Trigonal Ga5AlB2N8 from first principles

The starting structure is that of GaN (P6_3mc), with 1/8 of the Ga replaced by Al and 1/4 of the Ga replaced by B in one ordered arrangement.

Structure relaxed by HSE06 in the program VASP. Relaxed separately: r2SCAN (VASP) and the machine-learned potential SevenNet-l3i5.

Computing times, on virtual CPUs of a shared Intel Xeon server
Method | k-points | One run
HSE06 (VASP) | 5×5×1 | not given
r2SCAN (VASP) | 9×9×1 | not given
MGGAC (VASP) | 9×9×1 | not given
rSCAN (GPAW) | 9×9×1 | 4.8 min on 2 CPUs
M06-SX (VASP) | 5×5×1 | not given
SevenNet-l3i5 | n/a | 1.1 s on 1 CPU
One run is the wall time to compute the 16-atom cell from scratch, at fixed geometry with those k-points, plus any analysis of its bands, orbitals and charges, which differs between methods. Semilocal runs correct the energies, forces and stresses of HSE06 (VASP) for a coarse k-mesh, and a single run's time leaves them out.

A machine-learned potential finds that this structure, once disturbed, distorts and gains at least 146 meV per atom. The HSE06 k-mesh is coarse, which can put its gap about 0.05 eV off.

The crystal is trigonal (P3m1). Its primitive cell in fractional coordinates:
a, b, c = 3.037, 3.037, 19.799 Å; α, β, γ = 90°, 90°, 120°
B 0.6667 0.3333 0.2548
B 0.6667 0.3333 0.7585
N 0 0 0.2288
N 0.6667 0.3333 0.0939
N 0 0 0.4639
N 0.6667 0.3333 0.331
N 0 0 0.7324
N 0.6667 0.3333 0.5976
N 0 0 0.9597
N 0.6667 0.3333 0.8343
Al 0 0 0.8657
Ga 0 0 0.1306
Ga 0 0 0.3669
Ga 0.6667 0.3333 0.5006
Ga 0 0 0.6343
Ga 0.6667 0.3333 0.9969

Property | Method and value
Band gap (eV) | HSE06 gives 3.98, r2SCAN gives 2.95
Formation energy (eV/atom) | HSE06 gives −0.610, r2SCAN gives −0.693, SevenNet-l3i5 gives −0.519
Volume per atom (Å³) | HSE06 gives 9.88, r2SCAN gives 9.97, SevenNet-l3i5 gives 10.18
Harmonic-mean electron mass (m_e) | HSE06 gives 0.329, r2SCAN gives 0.305

In HSE06 the gap is direct; the valence edge is mainly N p; the conduction edge is mainly N s and Ga s.

At 0 K, SevenNet-l3i5 finds it unstable, with imaginary vibration at the zone centre (down to 226i cm⁻¹).